Relaxed structures: Zn5S3Se2

The amount of Ga in Zn5S3Se2 was varied, by putting it in place of one Zn atom (site 2 of 5) in cells of 30 and 10 atoms. In each cell the atoms and the lattice relaxed.

Zn5S3Se2 (R3m), relaxed in PBEsol (VASP):
{"group": "R3m", "cell": {"a": 3.865, "c": 47.483}, "sites": [["S", "3a", 0, 0, 0.2155], ["S", "3a", 0, 0, 0.4843], ["S", "3a", 0, 0, 0.6831], ["Se", "3a", 0, 0, 0.0843], ["Se", "3a", 0, 0, 0.9498], ["Zn", "3a", 0, 0, 0.0012], ["Zn", "3a", 0, 0, 0.1356], ["Zn", "3a", 0, 0, 0.2642], ["Zn", "3a", 0, 0, 0.5334], ["Zn", "3a", 0, 0, 0.732]]}

Ga substituting for Zn (site 2 of 5) in Zn5S3Se2 (R3m), 6.67% Ga, relaxed in PBEsol (VASP):
30
Lattice="-5.8285 3.3719 -0.0019 -0.0059 6.7336 0.0019 -1.9486 -1.125 -15.8808" pbc="T T T"
Se -3.885 2.248 -13.496
Se -5.846 5.617 -13.477
Se -1.954 5.599 -13.475
Zn -5.83 3.367 -12.619
Zn -1.956 3.362 -12.566
Zn -3.895 6.739 -12.617
S -5.827 3.37 -10.304
S -3.891 6.74 -10.302
S -1.948 3.367 -10.239
Zn -1.94 1.096 -9.568
Zn -3.911 4.509 -9.568
Zn -5.813 7.872 -9.568
S -1.945 0.993 -7.238
S -4.002 4.556 -7.238
S -5.74 7.915 -7.239
Ga -1.961 3.359 -6.503
Zn -5.836 3.362 -6.444
Zn -3.902 6.735 -6.442
Se -5.828 3.37 -4.001
Se -3.891 6.738 -3.999
Se -1.942 3.37 -3.94
Zn -3.899 2.24 -3.079
Zn -5.817 5.604 -3.078
Zn -1.951 5.631 -3.076
S -3.89 2.246 -0.76
S -5.822 5.609 -0.758
S -1.949 5.624 -0.756
Zn -1.938 3.372 -0.065
Zn -5.826 3.368 -0.035
Zn -3.892 6.741 -0.033

Ga substituting for Zn (site 2 of 5) in Zn5S3Se2 (R3m), 20% Ga, relaxed in PBEsol (VASP):
10
Lattice="1.9806 3.4305 0 -1.9806 3.4305 0 0 -2.287 15.6483" pbc="T T T"
Se 0 0 2.397
Zn 0 4.574 3.228
S 0 4.574 5.558
Zn 0 2.287 6.201
S 0 2.287 8.561
Ga 0 4.574 9.189
Se 0 4.574 11.726
Zn 0 0 12.598
S 0 0 14.923
Zn 0 4.574 15.596
